Tetragonal LaTi2AlC from first principles

This crystal was modelled from Ti3AlC (Pm-3m) by replacing 33.3% of the Ti by La in an ordered pattern.

We optimised the atoms and lattice with plane-wave r2SCAN in our DFT code, keeping the symmetry. For comparison we relaxed it with the hybrid HSE06 (our DFT code), PBEsol (our DFT code) and the machine-learned potential PET-OMat-S.

Computing times, on virtual CPUs of a shared AMD EPYC server
Method | k-points | One run
r2SCAN (our DFT code) | 9×9×8 | 32 s on 1 CPU
r2SCAN (VASP) | 9×9×8 | not given
PBEsol (our DFT code) | 9×9×8 | 27 s on 1 CPU
r2SCAN+SOC (VASP) | 9×9×8 | not given
r2SCAN (our DFT code, second run) | 9×9×8 | 16 s on 1 CPU
SCAN+rVV10 (VASP) | 9×9×8 | not given
HSE06 (our DFT code) | 7×7×7 | 50 s on 2 CPUs
PET-OMat-S | n/a | under 1 s on 1 CPU
PBEsol+DMFT (w2dynamics) | 10×10×8 | not given
One run is the wall time to compute the 5-atom cell from scratch, at fixed geometry with those k-points, plus any analysis of its bands, orbitals and charges, which differs between methods. DMFT's k-points and times are for primitive cells, which can have fewer atoms, and one run covers its bands and all the iterations of its loop.

The formation energy's elemental references include diamond-cubic C. HSE06 tends to make a metal's bands too wide and its moments too large, so a GGA is often nearer to measurement. The density of states is a broadened average over interpolated bands, and can be 20% or more from the value at the Fermi level itself.

The crystal is tetragonal (P4/mmm). Its primitive cell in POSCAR format:
LaTi2AlC
1.0
0 0 -4.3407
0 -4.3407 0
-5.0418 0 0
C Al La Ti
1 1 1 2
Direct
0.5 0.5 0.5
0 0 0
0.5 0.5 0
0.5 0 0.5
0 0.5 0.5

Formation energy (eV/atom): r2SCAN gives −0.191, HSE06 gives −0.165, PBEsol gives −0.151, PET-OMat-S gives −0.168
Volume per atom (Å³): r2SCAN gives 19.00, HSE06 gives 18.73, PBEsol gives 18.41, PET-OMat-S gives 19.06
Bulk modulus (GPa): HSE06 gives 107, PBEsol gives 104, PET-OMat-S gives 96
Density of states at E_F (states/eV per atom): r2SCAN gives 0.96, HSE06 gives 0.73, PBEsol gives 0.94
Shear modulus (GPa): HSE06 gives 54, PBEsol gives 52, PET-OMat-S gives 50
Debye temperature from elasticity (K): HSE06 gives 417, PBEsol gives 407, PET-OMat-S gives 401

It has no band gap in r2SCAN, and the states at the Fermi level are mainly Ti d. It has none in HSE06 either. Dynamical mean-field theory (PBEsol+DMFT in w2dynamics; U = 3.7 eV and J = 0.57 eV on Ti d; no 4f states) describes the paramagnet at 600 K. Such results depend on U and J. The paramagnet is a Fermi liquid. It has a mass enhancement of 1.3 and no large unscreened d moment.

At 0 K, r2SCAN finds it unstable, with imaginary vibration at the zone centre (down to 180i cm⁻¹).